KLuTe2 (R-3m)

KLuTe2 was derived from KGdTe2 (R-3m) by replacing Gd by Lu.

Our DFT code relaxed the cell in PBEsol, with our DFT code's soft PAW datasets, plane waves to 420 eV, Gaussian smearing of 0.1 eV. That geometry also served for the hybrid HSE06 (VASP) and PBEsol+SOC (VASP). A copy was also relaxed with the machine-learned potential MACE-MPA-0.

Computing times, on virtual CPUs of a shared AMD EPYC server
Method | k-points | One run
PBEsol (our DFT code) | 9×9×9 | 54 s on 1 CPU
PBEsol+SOC (VASP) | 9×9×9 | not given
r2SCAN (our DFT code) | 9×9×9 | 42 s on 1 CPU
CAM-B3LYP (VASP) | 4×4×4 | not given
HSE06 (VASP) | 8×8×8 | not given
MACE-MPA-0 | n/a | under 1 s on 1 CPU
One run is the wall time to compute the 4-atom cell from scratch, at fixed geometry with those k-points, plus any analysis of its bands, orbitals and charges, which differs between methods. HSE06 (VASP) takes its exact exchange from every second k-point along each axis. Semilocal runs correct the energies, forces and stresses of CAM-B3LYP (VASP) for a coarse k-mesh, and a single run's time leaves them out.

{"space_group": "R-3m (No. 166, hexagonal axes)", "abc_angstrom": [4.349, 4.349, 24.294], "angles": [90, 90, 120], "sites": [["K", "3a", 0, 0, 0], ["Te", "6c", 0, 0, 0.2355], ["Lu", "3b", 0, 0, 0.5]]}

K has 6 Te at 3.46 Å; Lu has 6 Te at 3.02 Å.

Property | Method and value
Band gap (eV) | PBEsol gives 1.15, HSE06 gives 1.95, PBEsol+SOC gives 0.80
Formation energy (eV/atom) | PBEsol gives −1.315, MACE-MPA-0 gives −1.378
Volume per atom (Å³) | PBEsol gives 33.16, MACE-MPA-0 gives 34.94
Bulk modulus (GPa) | PBEsol gives 31, MACE-MPA-0 gives 28
Harmonic-mean electron mass (m_e) | PBEsol+SOC gives 0.418
Harmonic-mean hole mass (m_e) | PBEsol+SOC gives 0.24
Shear modulus (GPa) | PBEsol gives 20, MACE-MPA-0 gives 16
Debye temperature from elasticity (K) | PBEsol gives 187, MACE-MPA-0 gives 174

In PBEsol the gap is indirect; the valence edge is mainly Te p; the conduction edge is mainly Lu d. CAM-B3LYP typically makes a semiconductor's gap 2.5 eV too wide. The hybrid CAM-B3LYP in the program VASP disagrees on the band gap, giving 4.80 eV.

At 0 K, PBEsol finds no imaginary vibration at the zone centre.